Crystal record: TbGdPt2Si4 (Immm)

The starting structure is that of TbPtGe2 (Immm), with the Tb on one of its sites replaced by Gd, and Ge replaced by Si.

Method
VASP relaxed the atoms and the lattice in PBE+U, with PBE PAW potentials (Si, Gd, Tb_3, Pt), a 520 eV cutoff, Gaussian smearing of 0.1 eV, U = 6 eV on Gd f and 6×6×6 k-points along the computed cell's own vectors. The spins are collinear and spin–orbit coupling is left out, so no moment has an orbital part. An atom's moment is the part within a sphere round it, so the atoms' moments needn't add up to the cell's. In a test, a search of spin orders like the one below ended with antiparallel spins for three in four known antiferromagnets, and with parallel ones for seven in eight ferromagnets.

Computing times, on virtual CPUs of a shared Intel Xeon server
Method | k-points | Work | Runs | Total CPU time
PBE+U (VASP) | 6×6×6 | 1 cell of 16 atoms, relaxed | 5 | 12 h
A total includes any relaxation, mostly from another method's geometry, and further runs for band edges, spin states, other properties or references, whose cells and meshes can differ.

The 4f electrons of Tb are frozen in the core, as in Tb³⁺, so no computed moment includes theirs. By Hund's rules the free ion has 9 μB, from spin and orbit together, and a crystal's field can lower that. The PBE+U formation energy is against the pure elements, each relaxed by the same method, and has no fitted corrections. In a test on known compounds, such values lay typically 0.05 eV per atom from measured enthalpies, and over 0.18 in one case of ten. It doesn't show whether the crystal is stable against other compounds.

Results
Net spin moment of the 16-atom cell, without the 4f electrons of Tb: PBE+U gives 0.00 μB
Formation energy: PBE+U gives −0.964 eV/atom
Volume: PBE+U gives 18.33 Å³ per atom

In PBE+U the state given has antiparallel spins that cancel, and no gap or one of under 0.1 eV. Its spins started with sizes of 7 μB on Gd. The crystal was first relaxed from a start with parallel spins, and one other pattern of signs was then tried at that geometry. That lay 1 meV per atom of Gd below the first state, so it was relaxed in its turn and is the one given. The first had parallel spins, with a net moment of 14.15 μB for this cell. So small a difference leaves the true order open. The relaxation kept the symmetry of the atoms and their starting spins. Any distortions of under 0.02 Å were then averaged out.

Structure
The crystal is orthorhombic (Immm). Its 16-atom cell in extended XYZ format, in Å:
16
Lattice="-4.2903 0 0 0 8.5307 0 2.1451 -4.2654 -8.0142" pbc="T T T"
Si 0 3.002 -4.833
Si -2.145 1.264 -3.181
Si -2.145 -1.264 -3.181
Si 0 5.529 -4.833
Si -2.145 0 -6.853
Si 0 0 -1.166
Si -2.145 4.265 -6.848
Si 0 4.265 -1.162
Gd 0 0 -4.784
Gd -2.145 4.265 -3.231
Tb -2.145 2.209 0
Tb -2.145 6.321 0
Pt 0 6.427 -2.381
Pt -2.145 -2.161 -5.633
Pt -2.145 2.161 -5.633
Pt 0 2.104 -2.381

Spin moments in μB, without the 4f electrons of Tb, in the same order of atoms:
PBE+U: 0.00 0.00 0.00 0.00 −0.01 0.00 0.00 0.01 6.90 −6.90 0.00 0.00 0.00 0.00 0.00 0.00